Relaxed structures: CsPbI3

The crystal structure of CsPbI3 was changed from Pnma to P4/mbm or Cmcm. The composition was held, and the atoms and the lattice relaxed within each structure's symmetry.

CsPbI3 (Pnma), relaxed in r2SCAN (VASP):
{"group": "Pnma", "cell": {"a": 10.679, "b": 4.849, "c": 18.015}, "sites": [["Cs", "4c", 0.0807, 0.25, 0.828], ["I", "4c", 0.0286, 0.75, 0.3885], ["I", "4c", 0.1635, 0.75, 0.9979], ["I", "4c", 0.2034, 0.25, 0.2126], ["Pb", "4c", 0.1618, 0.75, 0.5604]]}

CsPbI3 (P4/mbm), unstable to distortion according to a learned potential, relaxed in r2SCAN (VASP):
{"group": "P4/mbm", "cell": {"a": 8.751, "c": 6.465}, "sites": [["Cs", "2c", 0, 0.5, 0.5], ["I", "2b", 0, 0, 0.5], ["I", "4g", 0.185, 0.685, 0], ["Pb", "2a", 0, 0, 0]]}
